In4Sn3GeBi4 (Cm)

This crystal was derived from InSnBi (I4mm) by replacing 25% of the Sn by Ge in an ordered pattern.

How was it computed?
The geometry is from PBEsol (420 eV cutoff) under symmetry constraints.

Computing times, on virtual CPUs of a shared Intel Xeon server
Method | k-points | One run
PBEsol | 5×5×5 | 3.2 min on 2 CPUs
One run is the wall time to compute the 12-atom cell from scratch, at fixed geometry with those k-points, plus any analysis of its bands, orbitals and charges, which differs between methods.

The density of states is a broadened average over interpolated bands, and can be 20% or more from the value at the Fermi level itself. The k-mesh alone changes the proportions of a cell here by 1.1%, so axial ratios and single lattice constants are uncertain by about that much.

What does the calculation predict?
Method | Formation energy (eV/atom) | Volume per atom (Å³) | Density of states within 0.4 eV of E_F (states/eV per atom)
PBEsol | 0.062 | 27.04 | 0.52

It has no band gap in PBEsol, and the states at the Fermi level are mainly Bi p, Sn p and In p. The hybrid HSE06 in a DFT program has no result, as its relaxation didn't settle in 14 steps. The machine-learned potential PET-MAD-S 1.6 has no result, as it relaxes the crystal to another structure.

What is known of its stability?
At 0 K, PBEsol finds a vibration that is very soft or unstable. In PBEsol it is unstable against its elements.

Where are the atoms?
data_In4Sn3GeBi4
_symmetry_space_group_name_H-M 'Cm'
_symmetry_Int_Tables_number 8
_cell_length_a 10.058
_cell_length_b 10.203
_cell_length_c 6.819
_cell_angle_alpha 90
_cell_angle_beta 111.97
_cell_angle_gamma 90
loop_
_atom_site_label
_atom_site_fract_x
_atom_site_fract_y
_atom_site_fract_z
In1 0.9992 0 0.0044
In2 0.2646 0.2368 0.9979
In3 0.4683 0 0.983
Ge1 0.1372 0 0.6598
Sn1 0.4404 0.2618 0.6848
Sn2 0.6635 0 0.7067
Bi1 0.8269 0 0.33
Bi2 0.1022 0.2546 0.3525
Bi3 0.3222 0 0.3729